Relaxed structures: TaAs2

Films of TaAs2 were cut with (001) or (100) faces. Each has the bulk's composition, and bare surfaces. The in-plane lattice was held at the bulk's, and all atoms relaxed.

The (001) surface of TaAs2 (C2/m), 13.5 Å film, relaxed in PBEsol (Quantum ESPRESSO):
12
Lattice="3.374 0 0 -1.687 4.6737 0 0 0 25.0103" pbc="T T F"
As 1.687 1.266 6.554
Ta 1.687 4.065 7.124
As 0 3.15 8.936
As 0 0.74 9.335
Ta 0 4.566 11.196
As 1.687 2.544 11.761
As 0 0.464 13.249
Ta 0 3.116 13.814
As 1.687 2.269 15.676
As 0 4.532 16.074
Ta 1.687 3.617 17.887
As 0 1.742 18.456

The (100) surface of TaAs2 (C2/m), 8.1 Å film, relaxed in PBEsol (Quantum ESPRESSO):
12
Lattice="7.7527 0 0 0 3.374 0 0 0 19.5823" pbc="T T F"
As 1.102 1.687 6.483
As 4.352 0 6.796
Ta 7.062 0 7.152
Ta 3.048 1.687 8.448
As 5.677 1.687 8.576
As 1.038 0 9.095
As 3.588 0 10.487
As 6.701 1.687 11.007
Ta 1.578 1.687 11.135
Ta 5.316 0 12.431
As 0.274 0 12.786
As 3.524 1.687 13.099
